Relaxed structures from a DFT study of Ag on Ti's site in TiO2 (I41/amd)

They can include metastable forms and reference structures, such as a clean host or a free molecule. Learned potentials proposed many of the starting structures, and made any amorphous part.

A periodic cell (AgO96Ti47, charge +2, atomic moments summing to 0.9 μB), relaxed in r2SCAN:
144
Lattice="0 -7.5551 9.58 0 7.5551 9.58 -11.3326 -7.5551 0" pbc="T T T"
O -3.788 -2.816 0.801
Ti -7.482 -4.715 1.145
O -5.637 -4.72 1.62
O -1.892 -0.958 1.621
O -11.329 -8.498 3.197
O -7.509 -4.724 3.219
O -3.772 -4.716 3.193
O -3.768 -0.913 3.187
Ti -9.43 -8.494 3.605
Ti -9.34 -4.724 3.598
Ti -5.636 -4.715 3.616
Ti -1.892 -0.957 3.6
O -9.425 -6.61 4.008
O -5.646 -6.615 3.998
O -5.652 -2.808 3.983
O -1.89 -2.835 4.001
O -1.823 0.933 4.062
O -9.437 -8.496 5.591
O -9.51 -4.721 5.587
O -5.672 -4.712 5.582
O -1.902 -4.727 5.585
O -1.912 -0.963 5.604
O -5.694 -0.912 5.564
O -1.779 2.825 5.714
Ti -9.454 -10.374 6
Ti -9.45 -6.607 5.992
Ti -5.685 -6.609 5.976
Ti -1.904 -2.851 5.985
Ti -9.46 -2.832 5.989
Ti -5.7 -2.812 5.959
Ti -1.886 0.87 6.06
O -11.327 -6.671 6.426
O -7.566 -6.589 6.39
O -3.79 -6.621 6.364
O -7.575 -2.841 6.382
O -3.801 -2.81 6.354
O -0.016 -2.825 6.396
O -3.775 0.982 6.402
O -0.004 4.769 6.425
O -5.692 -2.782 7.942
O -9.458 -10.388 7.988
O -9.441 -6.583 7.987
O -5.678 -6.637 7.964
O -1.902 -6.637 7.961
O -9.445 -2.86 7.987
O -1.917 -2.814 7.964
O -1.888 0.93 8.012
O -5.672 0.951 7.971
O -1.898 4.744 8.023
Ti -3.776 -6.663 8.323
Ti -3.809 -2.748 8.315
Ti -7.574 -10.37 8.377
Ti -11.313 -6.612 8.393
Ti -7.552 -6.62 8.378
Ti -11.329 -2.849 8.385
Ti -7.567 -2.815 8.375
Ti -0.026 -2.775 8.365
Ti -7.561 0.937 8.38
Ti -3.787 0.973 8.387
O -3.872 -4.713 8.671
O -0.061 -4.73 8.702
O -11.316 -8.494 8.803
O -7.579 -8.488 8.785
O -3.801 -8.501 8.783
O -7.543 -4.717 8.801
O -11.314 -0.966 8.796
O -7.578 -0.945 8.786
O -3.777 -0.911 8.766
O -3.787 2.846 8.798
O -0.016 2.826 8.803
O -0.06 -6.668 10.337
O -3.736 -6.579 10.319
O -3.912 -2.812 10.29
O -0.118 -2.803 10.343
O -7.484 -10.368 10.357
O -7.584 -6.602 10.373
O -7.558 -2.832 10.372
O -7.521 0.941 10.357
O -0.004 0.937 10.396
O -3.785 0.951 10.373
O -0.003 4.714 10.391
Ti -4.054 -4.711 10.523
Ti -7.668 -4.718 10.732
Ag -0.028 -4.739 10.663
Ti -7.55 -8.496 10.779
Ti -3.769 -8.484 10.78
Ti -11.324 -0.985 10.821
Ti -7.553 -0.939 10.779
Ti -3.785 -0.928 10.773
Ti 0.001 -0.927 10.823
Ti -3.773 2.846 10.774
Ti -0.038 2.827 10.775
O -9.443 -8.536 11.192
O -5.655 -8.444 11.181
O -9.479 -4.716 11.209
O -5.744 -4.734 11.239
O -1.908 -0.953 11.198
O -9.437 -0.933 11.197
O -5.669 -0.923 11.191
O -1.898 2.832 11.19
O -9.284 -12.237 11.25
O -2.425 -4.406 11.577
O -3.433 -4.844 12.553
O -11.296 -12.29 12.7
O -7.546 -8.453 12.768
O -7.632 -4.71 12.82
O -7.548 -0.98 12.776
O -3.776 -0.967 12.763
O -0.006 -0.96 12.778
O -0.036 2.829 12.776
Ti -9.435 -8.504 13.181
Ti -5.658 -8.468 13.165
Ti -9.552 -4.716 13.232
Ti -5.891 -4.703 13.208
Ti -1.907 -0.962 13.181
Ti -5.663 -0.945 13.169
Ti -1.917 2.82 13.188
Ti -1.644 -4.743 13.441
O -9.426 -10.386 13.59
O -9.473 -6.609 13.586
O -5.568 -6.556 13.561
O -5.576 -2.86 13.557
O -9.477 -2.829 13.593
O -1.894 0.931 13.578
O -1.877 -2.837 13.672
O -9.441 -8.499 15.166
O -9.478 -4.719 15.179
O -5.725 -4.71 15.163
O -5.694 -0.955 15.153
O -1.91 -0.931 15.189
Ti -9.438 -6.62 15.568
Ti -5.665 -6.599 15.576
Ti -5.673 -2.821 15.583
Ti -1.903 -2.768 15.634
Ti -1.888 0.951 15.565
O -7.558 -6.6 15.967
O -3.782 -2.859 15.988
O -7.567 -2.831 15.97
O -0.003 0.933 15.969
O -5.677 -2.822 17.549
O -9.447 -6.61 17.559
Ti -11.329 -6.69 17.938
Ti -3.796 -2.832 17.976
O -7.559 -4.715 18.358

A periodic cell (AgO96Ti47, charge -3), relaxed in r2SCAN:
144
Lattice="0 -7.5551 9.58 0 7.5551 9.58 -11.3326 -7.5551 0" pbc="T T T"
O -3.775 -2.831 0.795
Ti -7.527 -4.725 1.256
O -5.614 -4.718 1.641
O -1.895 -0.962 1.607
O -11.331 -8.477 3.192
O -3.735 -4.722 3.201
O -3.781 -0.931 3.187
O -7.462 -4.736 3.279
Ti -9.452 -8.489 3.596
O -11.326 -4.724 3.61
Ti -9.48 -4.718 3.607
Ti -5.652 -4.722 3.625
Ti -5.666 -0.943 3.598
Ti -1.877 -0.935 3.592
O -9.403 -6.616 4.012
O -5.611 -6.621 4.023
O -5.621 -2.823 4.02
O -1.883 -2.826 3.996
O -1.931 0.939 4.014
O -9.404 -8.492 5.582
O -9.339 -4.72 5.646
O -5.653 -4.721 5.615
O -1.854 -4.719 5.594
O -5.666 -0.943 5.595
O -1.927 -0.937 5.577
O -1.986 2.832 5.644
Ti -9.459 -10.372 5.987
Ti -9.426 -6.591 5.987
Ti -5.649 -6.613 6.001
Ti -9.422 -2.843 5.991
Ti -5.646 -2.829 6
Ti -1.87 -2.82 5.985
Ti -1.909 0.956 5.99
O 0.001 -2.721 6.328
O -11.331 -6.591 6.351
O -7.528 -6.635 6.405
O -3.772 -6.599 6.402
O -7.529 -2.809 6.408
O -3.774 -2.84 6.4
O -3.802 0.925 6.407
O 0.001 4.702 6.351
O -9.439 -10.36 7.972
O -1.896 -6.654 7.969
O -9.422 -6.573 7.962
O -5.654 -6.608 7.992
O -9.425 -2.854 7.967
O -5.653 -2.832 7.992
O -1.898 -2.773 7.957
O -5.678 0.946 7.99
O -1.905 0.959 7.966
O -1.907 4.697 7.962
Ti -11.33 -6.61 8.344
O -0.014 -4.721 8.274
Ti -0.002 4.721 8.344
Ti -7.568 -10.405 8.395
Ti -7.55 -6.614 8.386
Ti -3.764 -6.593 8.396
Ti -0.003 -6.571 8.377
Ti -0.003 -2.875 8.373
Ti -7.547 -2.835 8.388
Ti -3.763 -2.839 8.396
Ti -3.784 0.947 8.388
Ti -7.57 0.953 8.394
O -11.296 -8.419 8.698
O -0.01 6.534 8.699
O -7.557 -8.498 8.793
O -3.78 -8.5 8.794
O -7.538 -4.723 8.796
O -3.748 -4.716 8.798
O -7.551 -0.948 8.798
O -3.787 -0.938 8.799
O -3.787 2.836 8.795
O 0 2.835 8.769
O -11.3 -14.336 10.243
O -0.084 -2.657 10.239
O -0.002 0.976 10.338
O 0 4.693 10.338
O -7.513 -10.383 10.374
O -7.559 -6.613 10.376
O -3.814 -6.615 10.375
O -7.548 -2.836 10.376
O -3.788 -2.825 10.381
O -7.535 0.936 10.38
O -3.786 0.949 10.375
Ag -11.316 -12.271 10.698
Ti -11.33 -4.721 10.75
Ti -11.33 -0.971 10.733
Ti -0.002 -0.915 10.732
Ti -7.558 -8.505 10.781
Ti -3.775 -8.494 10.782
Ti -7.564 -4.725 10.79
Ti -3.791 -4.72 10.839
Ti -7.556 -0.945 10.785
Ti -3.774 -0.942 10.785
Ti -3.762 2.837 10.79
O -9.438 -8.494 11.186
O -5.666 -8.499 11.194
O -9.451 -4.72 11.186
O -5.712 -4.726 11.217
O -9.432 -0.986 11.193
O -5.665 -0.944 11.197
O -1.901 -0.886 11.195
O -1.878 2.833 11.187
O -9.271 -12.245 11.323
O -2.045 -4.759 11.318
O -7.551 -8.507 12.767
O -11.331 -4.721 12.763
O -7.593 -4.72 12.78
O -3.782 -0.966 12.773
O 0 -0.964 12.771
O -7.549 -0.926 12.772
O -3.861 -4.706 12.855
Ti -9.455 -8.508 13.174
Ti -9.455 -4.72 13.181
Ti -5.673 -4.72 13.2
Ti -1.833 -4.725 13.182
Ti -1.879 -0.953 13.175
Ti -5.665 -0.945 13.183
Ti -1.873 2.834 13.182
O -9.396 -10.381 13.595
O -9.447 -6.616 13.577
O -5.707 -6.618 13.598
O -9.446 -2.827 13.583
O -5.717 -2.823 13.602
O -1.92 -2.827 13.589
O -1.885 0.94 13.584
O -9.408 -8.505 15.16
O -9.476 -4.723 15.173
O -5.682 -4.722 15.193
O -1.93 -0.952 15.16
O -5.665 -0.945 15.179
Ti -9.466 -6.62 15.566
Ti -5.686 -6.612 15.58
Ti -1.905 -2.852 15.565
Ti -5.683 -2.832 15.581
Ti -1.874 0.929 15.566
O -0.001 0.833 15.908
O -7.56 -6.606 15.981
O -7.561 -2.841 15.983
O -3.802 -2.813 15.984
O -9.438 -6.647 17.543
O -5.677 -2.835 17.571
Ti -3.782 -2.828 17.965
O -7.572 -4.726 18.38

A periodic cell (AgO96Ti47, charge -3), relaxed in r2SCAN:
144
Lattice="0 -7.5551 9.58 0 7.5551 9.58 -11.3326 -7.5551 0" pbc="T T T"
O -10.777 -6.874 0.584
O -3.773 -2.817 0.811
Ti -7.655 -4.742 1.252
O -5.669 -4.742 1.614
O -1.86 -0.889 1.585
O -11.327 -8.472 3.171
O -7.531 -4.755 3.231
O -3.77 -4.713 3.185
O -3.77 -0.922 3.179
Ti -9.56 -4.718 3.538
Ti -9.447 -8.503 3.604
Ti -5.702 -4.724 3.582
Ti -1.865 -0.919 3.593
O -9.457 -6.616 4.002
O -5.627 -6.608 4.024
O -5.654 -2.832 3.99
O -1.887 -2.819 3.981
O -1.905 0.957 4.006
O -9.416 -8.502 5.585
O -9.382 -4.725 5.641
O -5.677 -4.719 5.594
O -1.87 -4.715 5.569
O -5.651 -0.958 5.58
O -1.898 -0.936 5.574
O -2.006 2.847 5.65
Ti -9.475 -10.381 5.988
Ti -9.441 -6.585 5.977
Ti -5.654 -6.601 6.007
Ti -9.438 -2.861 5.983
Ti -5.654 -2.84 5.986
Ti -1.859 -2.825 5.99
Ti -5.673 0.925 5.987
Ti -1.893 0.965 5.986
O 0 -2.79 6.336
O -7.542 -6.628 6.404
O -3.771 -6.585 6.407
O -7.55 -2.812 6.398
O -3.777 -2.834 6.387
O -3.791 0.912 6.4
O -0.003 0.956 6.376
O -0.015 4.696 6.376
O -9.441 -10.354 7.966
O -9.439 -6.637 7.973
O -5.653 -6.594 7.997
O -1.877 -6.619 7.969
O -9.443 -2.825 7.978
O -5.667 -2.847 7.959
O -1.894 -2.845 7.967
O -5.677 0.927 7.987
O -1.901 0.972 7.969
O -1.93 4.641 7.994
O -11.277 -12.342 8.412
Ti -11.325 -10.515 8.441
Ti -7.579 -10.42 8.394
Ti -11.33 -6.659 8.382
Ti -7.555 -6.627 8.382
Ti -3.744 -6.577 8.391
Ti -7.554 -2.845 8.38
Ti -3.775 -2.827 8.377
Ti -7.559 0.936 8.386
Ti -3.775 0.951 8.38
Ti -0.013 4.689 8.365
O -0.041 -0.938 8.744
O -0.167 6.509 8.711
O -7.544 -8.511 8.789
O -3.78 -8.481 8.804
O -7.578 -4.734 8.783
O -3.752 -4.707 8.81
O -7.536 -0.963 8.805
O -3.746 -0.931 8.774
O -3.826 2.839 8.798
O -0.007 2.796 8.782
O -11.299 -10.378 10.289
O -11.314 -2.883 10.347
O -4.002 -2.789 10.331
O -7.537 -10.401 10.372
O -7.568 -6.623 10.369
O -3.708 -6.573 10.395
O -7.498 -2.857 10.362
O -7.628 0.921 10.376
O -3.778 0.946 10.367
O -0.008 0.918 10.365
Ti -0.02 -1.053 10.722
Ti -11.291 -1.004 10.722
Ti -7.562 -8.518 10.773
Ti -3.752 -8.468 10.781
Ag -0.507 -5.251 10.786
Ti -7.581 -4.734 10.783
Ti -3.829 -4.675 10.835
Ti -7.564 -0.965 10.786
Ti -3.799 -0.943 10.776
Ti -3.813 2.838 10.787
Ti -0.021 2.773 10.751
O -9.448 -8.515 11.167
O -5.657 -8.468 11.178
O -9.46 -4.73 11.175
O -5.717 -4.736 11.216
O -9.403 -1.17 11.232
O -1.917 -1.001 11.18
O -5.689 -0.888 11.209
O -1.9 2.826 11.174
O -9.421 -12.231 11.268
O -2.143 -4.194 11.388
O -7.557 -8.538 12.747
O -7.603 -4.718 12.77
O -0.019 -0.999 12.765
O -7.551 -0.904 12.794
O -3.792 -0.936 12.758
O -0.015 2.818 12.759
O -3.885 -4.861 12.852
Ti -9.466 -8.532 13.145
Ti -5.67 -8.504 13.159
Ti -9.47 -4.725 13.173
Ti -5.692 -4.731 13.208
Ti -1.898 -4.663 13.22
O -0.057 -4.67 13.154
Ti -5.675 -0.93 13.188
Ti -1.894 -0.94 13.175
Ti -1.901 2.847 13.163
O -9.446 -6.632 13.532
O -9.411 -10.397 13.586
O -5.767 -6.636 13.601
O -9.463 -2.84 13.588
O -5.691 -2.825 13.592
O -1.9 0.942 13.572
O -2.008 -2.793 13.662
O -9.423 -8.521 15.128
O -9.459 -4.74 15.152
O -5.654 -4.724 15.189
O -5.676 -0.937 15.18
O -1.906 -0.927 15.184
Ti -9.432 -6.64 15.513
Ti -5.692 -2.829 15.578
Ti -1.922 -2.822 15.609
Ti -1.862 0.947 15.57
O -11.316 -6.69 15.897
O -7.539 -6.607 15.955
O -7.561 -2.856 15.978
O -3.814 -2.77 16.005
O -9.403 -6.743 17.464
O -5.689 -2.844 17.573
Ti -11.268 -6.632 17.922
Ti -3.801 -2.825 17.982
O -7.608 -4.746 18.366

A periodic cell (AgO48Ti23, charge -3), relaxed in r2SCAN:
72
Lattice="0 0 9.58 -7.5551 7.5551 0 -9.4438 -1.8888 4.79" pbc="T T T"
Ti -7.55 6.684 1.164
Ti -3.802 2.761 1.263
O -5.659 2.803 1.624
O -9.45 6.646 1.595
O -7.525 2.955 3.107
O -11.35 6.664 3.177
O -7.552 6.679 3.197
O -3.865 3.002 3.284
Ti -5.667 -0.951 3.624
Ti -9.354 2.841 3.551
Ti -5.67 2.837 3.645
Ti -9.439 6.628 3.583
O -9.383 0.998 3.662
O -9.554 4.814 3.937
O -5.706 0.943 4.02
O -13.199 4.692 4.037
O -5.73 4.749 4.047
O -2.018 0.919 4.138
O -8.914 3.051 5.4
O -9.359 -0.983 5.542
O -5.632 -0.97 5.608
O -13.123 2.786 5.63
O -5.691 2.842 5.625
O -9.406 6.606 5.608
Ag -10.071 1.488 5.982
Ti -13.192 4.688 6.008
Ti -9.383 4.743 5.97
Ti -5.65 4.755 6.015
Ti -5.739 0.939 6.055
Ti -1.875 0.917 6.09
O -3.773 0.911 6.441
O -11.287 4.645 6.388
O -15.081 4.676 6.407
O -7.489 4.9 6.448
O -7.518 0.891 6.466
O -11.591 0.309 6.649
O -5.643 0.944 8.023
O -9.415 4.647 7.973
O -13.192 4.697 7.983
O -5.618 4.67 8.027
O -1.864 0.92 8.051
O -9.493 0.883 8.348
Ti -7.655 0.925 8.311
Ti -3.799 0.91 8.387
Ti -15.105 4.731 8.391
Ti -11.291 4.676 8.394
Ti -7.519 4.748 8.41
Ti -11.327 0.862 8.463
O -7.501 -0.957 8.802
O -11.335 2.809 8.817
O -7.53 2.816 8.761
O -3.688 2.808 8.836
O -11.276 6.568 8.775
O -7.553 6.589 8.773
O -4.005 0.876 10.344
O -7.509 0.934 10.429
O -15.045 4.73 10.374
O -11.347 4.712 10.371
O -7.509 4.722 10.362
O -11.379 0.931 10.484
Ti -7.528 2.828 10.72
Ti -7.574 -0.913 10.795
Ti -11.305 2.811 10.799
Ti -11.362 6.597 10.784
O -9.421 2.894 11.108
O -9.424 -0.984 11.168
O -5.671 -1.022 11.222
O -13.205 2.843 11.222
O -7.532 -0.982 12.79
O -11.3 2.853 12.777
Ti -13.172 2.792 13.202
Ti -9.41 -0.837 13.273

A periodic cell (AgO96Ti47, charge -3), relaxed in r2SCAN:
144
Lattice="0 -7.5551 9.58 0 7.5551 9.58 -11.3326 -7.5551 0" pbc="T T T"
O -3.786 -2.829 0.789
Ti -0.027 -0.835 1.139
Ti -7.657 -4.702 1.255
O -5.677 -4.697 1.615
O -1.923 -0.884 1.599
O -7.542 -4.687 3.23
O -3.782 -4.719 3.192
O -3.799 -0.946 3.177
O -0.028 -0.881 3.186
Ti -9.57 -4.717 3.529
Ti -9.476 -8.457 3.572
Ti -5.709 -4.704 3.585
Ti -5.678 -0.943 3.608
Ti -1.9 -0.943 3.596
O -9.426 -6.594 4.006
O -5.666 -6.6 3.994
O -5.646 -2.823 4.023
O -1.906 -2.824 3.995
O -2.018 0.908 4.092
O -9.427 -8.471 5.553
O -9.395 -4.71 5.642
O -5.681 -4.712 5.593
O -1.881 -4.722 5.579
O -1.916 -0.956 5.607
O -5.68 -0.94 5.599
O -2.006 2.824 5.651
Ti -9.437 -10.349 5.939
Ti -9.453 -6.567 5.982
Ti -5.67 -6.592 5.986
Ti -9.45 -2.845 5.975
Ti -5.661 -2.831 6.008
Ti -1.869 -2.832 5.995
Ti -1.928 0.933 6.033
O -11.322 -10.302 6.317
O -7.559 -6.62 6.398
O -3.786 -6.599 6.389
O -7.551 -2.808 6.406
O -3.78 -2.849 6.409
O -3.82 0.9 6.428
O -0.021 0.973 6.379
O -0.012 4.72 6.374
O -9.411 -10.258 7.892
O -9.45 -6.601 7.977
O -5.676 -6.588 7.961
O -1.901 -6.596 7.971
O -9.449 -2.809 7.974
O -5.662 -2.843 7.998
O -1.883 -2.811 7.97
O -5.694 0.961 7.995
O -1.934 1.016 8
O -1.908 4.702 7.968
Ti -11.272 -10.361 8.343
Ti -11.33 -14.036 8.444
O -11.291 -12.208 8.414
Ti -7.565 -10.381 8.391
Ti -7.565 -6.597 8.38
Ti -3.787 -6.611 8.376
Ti -3.752 -2.859 8.391
Ti -7.566 -2.815 8.381
Ti -3.808 0.941 8.407
Ti -7.586 0.976 8.393
Ti -0.018 0.983 8.371
Ti -0.008 4.772 8.384
O -0.148 -0.838 8.713
O -0.044 6.609 8.744
O -7.544 -8.476 8.805
O -3.755 -8.507 8.772
O -7.58 -4.706 8.787
O -3.751 -4.731 8.813
O -3.792 -0.959 8.808
O -7.554 -0.93 8.792
O -3.826 2.832 8.801
O -0.02 2.875 8.785
O -10.819 -10.136 10.178
O -11.301 -14.172 10.29
O -4.023 -6.653 10.327
O -7.626 -10.364 10.377
O -11.323 -6.557 10.353
O -7.512 -6.586 10.366
O -3.711 -2.866 10.398
O -7.572 -2.819 10.373
O -3.782 0.934 10.394
O -7.548 0.959 10.374
O -0.019 4.752 10.366
Ti -11.3 -8.441 10.729
Ti -7.57 -8.476 10.787
Ti -3.806 -8.496 10.775
Ti -3.832 -4.77 10.835
Ti -7.586 -4.708 10.786
Ag -0.573 -4.195 10.769
Ti -3.762 -0.972 10.787
Ti -7.571 -0.926 10.778
Ti -3.818 2.835 10.79
Ti -0.028 2.892 10.757
O -5.694 -8.554 11.209
O -9.411 -8.29 11.228
O -9.467 -4.71 11.179
O -5.719 -4.712 11.215
O -5.666 -0.971 11.181
O -1.868 -0.994 11.168
O -9.458 -0.929 11.172
O -1.908 2.843 11.181
O -9.428 -12.309 11.264
O -2.161 -5.295 11.4
O -7.557 -8.512 12.795
O -7.603 -4.713 12.771
O -3.887 -4.553 12.849
O -3.777 -0.953 12.764
O 0 -0.959 12.754
O -7.566 -0.898 12.752
O -0.022 2.857 12.763
O -0.068 -4.762 13.142
Ti -9.451 -8.485 13.186
Ti -1.906 -4.779 13.222
Ti -9.473 -4.71 13.171
Ti -5.695 -4.698 13.205
Ti -1.872 -0.964 13.178
Ti -5.678 -0.926 13.163
Ti -1.909 2.825 13.171
O -9.455 -2.807 13.54
O -9.463 -10.375 13.581
O -9.469 -6.594 13.588
O -5.683 -6.604 13.592
O -5.771 -2.796 13.6
O -1.907 -2.838 13.588
O -1.893 0.938 13.567
O -9.427 -8.489 15.164
O -9.456 -4.7 15.158
O -5.671 -4.708 15.187
O -5.656 -0.921 15.162
O -1.911 -0.946 15.157
Ti -9.485 -6.601 15.57
Ti -5.697 -6.602 15.579
Ti -1.901 -2.852 15.563
Ti -5.682 -2.805 15.568
Ti -1.871 0.937 15.577
O -0.007 0.909 15.916
O -7.566 -6.59 15.979
O -7.546 -2.822 15.959
O -3.8 -2.803 15.98
O -9.449 -6.633 17.546
O -5.684 -2.812 17.567
Ti -3.781 -2.833 17.961
O -7.609 -4.697 18.368

A periodic cell (AgO48Ti23, charge +3, atomic moments summing to 1.7 μB), relaxed in r2SCAN:
72
Lattice="0 0 9.58 -7.5551 7.5551 0 -9.4438 -1.8888 4.79" pbc="T T T"
Ti -3.831 2.894 1.186
Ti -7.533 6.391 1.169
O -9.389 6.753 1.534
O -5.702 2.842 1.603
O -7.538 6.635 3.133
O -11.302 6.708 3.149
O -7.648 2.656 3.179
O -3.9 2.775 3.218
Ti -9.487 3.142 3.452
Ti -9.405 6.773 3.504
Ti -5.613 -0.943 3.574
Ti -5.786 2.805 3.598
O -9.446 4.868 3.839
O -5.733 0.926 4.018
O -1.861 1.025 3.976
O -13.132 4.734 3.973
O -5.762 4.691 3.957
O -9.379 0.221 4.601
O -9.477 2.967 5.311
O -9.288 -0.757 5.503
O -9.452 6.647 5.518
O -5.724 -0.924 5.572
O -5.622 2.833 5.563
O -13.313 2.862 5.557
Ti -5.653 0.955 5.977
Ti -1.929 0.993 5.968
Ti -13.221 4.749 5.956
Ti -5.663 4.696 5.966
Ti -9.478 4.831 5.959
O -15.13 4.768 6.337
O -3.778 0.938 6.375
O -7.568 4.693 6.372
O -11.341 4.767 6.361
O -11.399 1.189 6.577
O -7.51 1.176 6.59
Ag -9.459 1.543 6.596
O -1.83 0.984 7.925
O -9.457 4.641 7.898
O -13.221 4.696 7.946
O -5.56 0.87 8.021
O -5.681 4.666 7.96
Ti -7.559 4.575 8.303
Ti -15.11 4.665 8.333
O -9.458 0.787 8.384
Ti -3.692 0.976 8.409
Ti -11.345 4.762 8.366
Ti -7.328 0.853 8.471
Ti -11.596 1.01 8.481
O -7.519 -0.988 8.756
O -7.609 2.756 8.811
O -11.33 2.856 8.801
O -3.748 2.853 8.796
O -7.601 6.474 8.779
O -11.236 6.625 8.768
O -15.079 4.677 10.321
O -7.489 0.873 10.426
O -11.432 0.97 10.433
O -3.738 0.992 10.361
O -7.57 4.641 10.403
O -11.306 4.759 10.363
Ti -7.461 -1.041 10.748
Ti -11.291 6.646 10.745
Ti -7.581 2.707 10.789
Ti -11.368 2.88 10.77
O -9.421 -1.042 11.068
O -9.469 2.849 11.105
O -5.621 -0.949 11.153
O -13.236 2.894 11.181
O -7.531 -1.054 12.711
O -11.32 2.754 12.75
Ti -9.401 -1.267 12.905
Ti -13.229 2.851 13.157

A periodic cell (AgO48Ti23, charge +3, net moment 2 μB), relaxed in HSE06:
72
Lattice="0 0 9.58 -7.5551 7.5551 0 -9.4438 -1.8888 4.79" pbc="T T T"
Ti -3.89 2.867 1.145
Ti -7.529 6.395 1.261
O -5.699 2.871 1.622
O -9.408 6.758 1.59
O -11.312 6.659 3.139
O -7.585 2.832 3.17
O -3.806 2.856 3.209
O -7.534 6.602 3.19
Ti -9.489 2.996 3.545
Ti -5.638 -0.953 3.585
Ti -5.716 2.834 3.604
Ti -9.436 6.694 3.556
O -9.485 0.91 3.985
O -5.676 0.948 3.98
O -1.808 0.996 4.014
O -13.23 4.726 4.002
O -5.668 4.708 4.046
O -9.453 4.798 3.955
O -5.574 -0.946 5.534
O -9.446 2.993 5.474
O -13.147 2.828 5.556
O -5.805 2.8 5.582
O -9.47 6.668 5.554
Ti -5.43 0.942 5.913
Ti -1.84 1.011 5.929
Ag -9.512 1.133 5.921
Ti -13.206 4.703 5.98
Ti -5.683 4.681 6.01
Ti -9.468 4.859 6.024
O -8.95 -0.776 6.095
O -7.769 -0.499 6.434
O -3.733 1.019 6.355
O -15.091 4.556 6.412
O -11.333 4.74 6.414
O -7.567 4.779 6.44
O -11.493 0.719 6.495
O -5.883 0.944 7.735
O -9.374 1.145 7.916
O -1.92 0.965 7.957
O -13.228 4.762 7.962
O -9.443 4.811 7.97
O -5.688 4.778 7.989
Ti -11.416 1.02 8.393
Ti -3.739 0.954 8.401
Ti -15.086 4.676 8.396
Ti -7.556 4.704 8.358
Ti -11.352 4.762 8.378
Ti -7.599 0.95 8.545
O -3.864 2.841 8.777
O -11.363 2.876 8.789
O -7.523 2.88 8.811
O -11.37 6.647 8.757
O -7.572 -0.964 8.863
O -7.547 6.793 8.972
O -3.882 0.951 10.296
O -7.571 0.95 10.379
O -11.317 0.985 10.355
O -15.093 4.689 10.391
O -7.633 4.692 10.388
O -11.309 4.765 10.356
Ti -7.436 -1.055 10.776
Ti -7.601 2.804 10.816
Ti -11.365 2.884 10.765
Ti -11.287 6.64 10.759
O -9.433 -0.952 11.176
O -5.641 -0.957 11.168
O -13.244 2.802 11.189
O -9.465 2.856 11.169
O -11.351 2.869 12.734
O -7.532 -0.937 12.751
Ti -9.425 -0.924 12.993
Ti -13.23 2.86 13.155

A periodic cell (AgO48Ti23, charge +2, net moment 1 μB), relaxed in HSE06:
72
Lattice="0 0 9.58 -7.5551 7.5551 0 -9.4438 -1.8888 4.79" pbc="T T T"
Ti -4.171 2.852 0.823
Ti -7.547 6.566 1.21
O -9.438 6.602 1.623
O -5.752 2.82 1.67
O -2.98 2.874 2.457
O -7.663 2.801 3.227
O -7.543 6.612 3.16
O -11.309 6.662 3.163
Ti -5.64 -0.88 3.574
Ti -9.57 2.903 3.614
O -3.677 2.863 3.55
Ti -9.429 6.618 3.578
Ti -5.951 2.854 3.686
O -9.556 0.942 3.894
O -5.61 0.981 3.996
O -5.688 4.716 3.969
O -13.233 4.759 3.978
O -9.449 4.753 4.003
O -1.825 0.96 4.054
O -9.481 -1 5.517
O -5.608 -0.943 5.549
O -13.233 2.809 5.498
O -9.61 2.871 5.533
O -5.694 2.86 5.562
O -9.447 6.596 5.584
Ag -9.561 0.931 5.831
Ti -5.604 0.945 5.99
Ti -1.828 0.869 6.035
Ti -9.455 4.736 6.013
Ti -13.224 4.761 5.971
Ti -5.696 4.757 5.963
O -3.693 0.981 6.401
O -15.091 4.73 6.387
O -11.351 4.741 6.424
O -7.574 4.711 6.381
O -7.333 0.969 6.464
O -9.413 0.946 7.871
O -5.686 4.759 7.924
O -5.562 0.881 8.037
O -1.828 0.883 7.975
O -13.217 4.694 7.955
O -9.445 4.695 7.96
Ti -7.39 0.922 8.303
Ti -3.67 0.87 8.331
Ti -15.099 4.742 8.366
Ti -11.349 4.724 8.367
Ti -7.564 4.722 8.366
O -3.895 2.848 8.623
Ti -10.988 0.935 8.705
O -7.518 -0.938 8.781
O -11.297 2.838 8.848
O -7.51 2.823 8.807
O -11.282 6.599 8.797
O -7.516 6.579 8.778
O -3.688 1.017 10.314
O -15.082 4.725 10.328
O -7.563 4.716 10.348
O -7.625 0.946 10.363
O -11.373 4.764 10.38
O -11.113 0.954 10.508
Ti -7.691 2.802 10.715
Ti -7.531 -0.922 10.751
Ti -11.38 2.94 10.785
Ti -11.315 6.648 10.782
O -13.236 2.842 11.143
O -9.386 -1.03 11.192
O -5.637 -0.864 11.176
O -9.476 2.932 11.195
O -11.389 2.897 12.747
O -7.514 -0.902 12.754
Ti -13.268 2.954 13.106
Ti -9.364 -1.019 13.165
